Computed properties of Hf4SnS9Te (P3m1)

Hf4SnS9Te was modelled from Hf4ZrS9Te (P3m1; itself made from HfS2 by substitution) by replacing Zr by Sn.

We optimised the atoms and lattice with plane-wave rev-vdW-DF2 in VASP, keeping the symmetry. We then ran the hybrid HSE06+D3(BJ) (VASP) on the result.

Computing times, on virtual CPUs of a shared Intel Xeon server
Method | k-points | One run
rev-vdW-DF2 (VASP) | 11×11×1 | 1.8 min on 16 CPUs
r2SCAN+D3(BJ) (VASP) | 11×11×1 | 6.1 min on 2 CPUs
HSE06+D3(BJ) (VASP) | 10×10×1 | 60 min on 16 CPUs
One run is the wall time to compute the 15-atom cell from scratch, at fixed geometry with those k-points, plus any analysis of its bands, orbitals and charges, which differs between methods. HSE06+D3(BJ) (VASP) takes its exact exchange from every second k-point along each axis.

The formation energy's elemental references include the S8 molecule. HSE06+D3(BJ) tends to make a metal's bands too wide and its moments too large, so a GGA is often nearer to measurement. The density of states is a broadened average over interpolated bands, and can be 20% or more from the value at the Fermi level itself.

data_Hf4SnS9Te
_symmetry_space_group_name_H-M 'P3m1'
_symmetry_Int_Tables_number 156
_cell_length_a 3.65
_cell_length_b 3.65
_cell_length_c 29.766
_cell_angle_alpha 90
_cell_angle_beta 90
_cell_angle_gamma 120
loop_
_atom_site_label
_atom_site_fract_x
_atom_site_fract_y
_atom_site_fract_z
S1 0.6667 0.3333 0.143
S2 0.3333 0.6667 0.0453
S3 0.6667 0.3333 0.3598
S4 0.6667 0.3333 0.5548
S5 0.3333 0.6667 0.4566
S6 0.6667 0.3333 0.7497
S7 0.3333 0.6667 0.6514
S8 0.6667 0.3333 0.9447
S9 0.3333 0.6667 0.8463
Sn1 0 0 0.9949
Te1 0.3333 0.6667 0.255
Hf1 0 0 0.1888
Hf2 0 0 0.4084
Hf3 0 0 0.6031
Hf4 0 0 0.798

Method | Formation energy (eV/atom) | Volume per atom (Å³) | Density of states within 0.4 eV of E_F (states/eV per atom)
rev-vdW-DF2 | −1.389 | 22.89 | 0.16
HSE06+D3(BJ) | n/a | n/a | 0.12

It has no band gap in rev-vdW-DF2, and the states at the Fermi level are mainly Hf d. It has none in HSE06+D3(BJ) either.